Relaxed structures: WMoS2Se2

In WMoS2Se2, every W atom was replaced by Nb, Sn or Re. Each began in the structure of WMoS2Se2, and the atoms and the lattice relaxed within its symmetry.

WMoS2Se2 (R3m), relaxed in rev-vdW-DF2 (CP2K):
{"group": "R3m", "cell": {"a": 3.243, "c": 38.268}, "sites": [["Mo", "3a", 0, 0, 0.4961], ["S", "3a", 0, 0, 0.1227], ["S", "3a", 0, 0, 0.7114], ["Se", "3a", 0, 0, 0.2077], ["Se", "3a", 0, 0, 0.6263], ["W", "3a", 0, 0, 0.0045]]}

NbMoS2Se2 (R3m), relaxed in rev-vdW-DF2 (CP2K):
{"group": "R3m", "cell": {"a": 3.326, "c": 37.546}, "sites": [["Mo", "3a", 0, 0, 0.5038], ["Nb", "3a", 0, 0, 0.9953], ["S", "3a", 0, 0, 0.2874], ["S", "3a", 0, 0, 0.8772], ["Se", "3a", 0, 0, 0.3756], ["Se", "3a", 0, 0, 0.792]]}

SnMoS2Se2 (R3m), relaxed in rev-vdW-DF2 (CP2K):
{"group": "R3m", "cell": {"a": 3.464, "c": 37.959}, "sites": [["Mo", "3a", 0, 0, 0.4954], ["S", "3a", 0, 0, 0.1235], ["S", "3a", 0, 0, 0.716], ["Se", "3a", 0, 0, 0.2057], ["Se", "3a", 0, 0, 0.6221], ["Sn", "3a", 0, 0, 0.006]]}

ReMoS2Se2 (R3m), unstable to distortion according to a learned potential, relaxed in PBE+D3(BJ) (VASP):
{"group": "R3m", "cell": {"a": 3.186, "c": 37.489}, "sites": [["Mo", "3a", 0, 0, 0.5042], ["Re", "3a", 0, 0, 0.994], ["S", "3a", 0, 0, 0.2876], ["S", "3a", 0, 0, 0.8785], ["Se", "3a", 0, 0, 0.3756], ["Se", "3a", 0, 0, 0.7914]]}

ReMoS2Se2 (R3m), unstable to distortion according to a learned potential, relaxed in rev-vdW-DF2 (CP2K):
{"group": "R3m", "cell": {"a": 3.221, "c": 38.383}, "sites": [["Mo", "3a", 0, 0, 0.5043], ["Re", "3a", 0, 0, 0.9938], ["S", "3a", 0, 0, 0.2887], ["S", "3a", 0, 0, 0.8779], ["Se", "3a", 0, 0, 0.374], ["Se", "3a", 0, 0, 0.7925]]}
